Relaxed structures: Ta2PdNiSi4

In Ta2PdNiSi4, a fraction x of the Pd atoms was replaced by Ir. Every composition used one cell of 16 atoms with 2 of these sites, and the atoms and the lattice relaxed.

Ta4IrPdNi2Si8 (Cm), relaxed in PBEsol (VASP):
{"group": "Cm", "cell": {"a": 11.926, "b": 5.798, "c": 8.892, "beta": 131.91}, "sites": [["Ir", "2a", 0.1594, 0.5, 0.3253], ["Ni", "2a", 0.3298, 0, 0.1765], ["Ni", "2a", 0.3377, 0.5, 0.1788], ["Pd", "2a", 0.1579, 0, 0.323], ["Si", "2a", 0.4039, 0.5, 0.985], ["Si", "2a", 0.4062, 0, 0.9906], ["Si", "2a", 0.4235, 0.5, 0.515], ["Si", "2a", 0.4257, 0, 0.5193], ["Si", "4b", 0.0423, 0.2546, 0.4182], ["Si", "4b", 0.1299, 0.252, 0.0717], ["Ta", "4b", 0.1555, 0.249, 0.8028], ["Ta", "4b", 0.3503, 0.2493, 0.7006]]}

Ta2IrNiSi4 (Pm), relaxed in r2SCAN (VASP):
{"group": "Pm", "cell": {"a": 5.963, "b": 2.911, "c": 6.631, "beta": 90.67}, "sites": [["Ir", "1a", 0.5117, 0, 0.6753], ["Ni", "1a", 0.0041, 0, 0.8221], ["Si", "1a", 0.1666, 0, 0.4905], ["Si", "1a", 0.6767, 0, 0.019], ["Si", "1b", 0.3142, 0.5, 0.9207], ["Si", "1b", 0.8317, 0.5, 0.5767], ["Ta", "1b", 0.0041, 0.5, 0.1977], ["Ta", "1b", 0.4909, 0.5, 0.298]]}

Ta2IrNiSi4 (Pm), relaxed in PBEsol (VASP):
{"group": "Pm", "cell": {"a": 5.978, "b": 2.885, "c": 6.605, "beta": 90.82}, "sites": [["Ir", "1b", 0.5131, 0.5, 0.6744], ["Ni", "1b", 0.0033, 0.5, 0.8234], ["Si", "1a", 0.3129, 0, 0.92], ["Si", "1a", 0.8308, 0, 0.5752], ["Si", "1b", 0.1677, 0.5, 0.4923], ["Si", "1b", 0.6775, 0.5, 0.0192], ["Ta", "1a", 0.0051, 0, 0.197], ["Ta", "1a", 0.4896, 0, 0.2985]]}
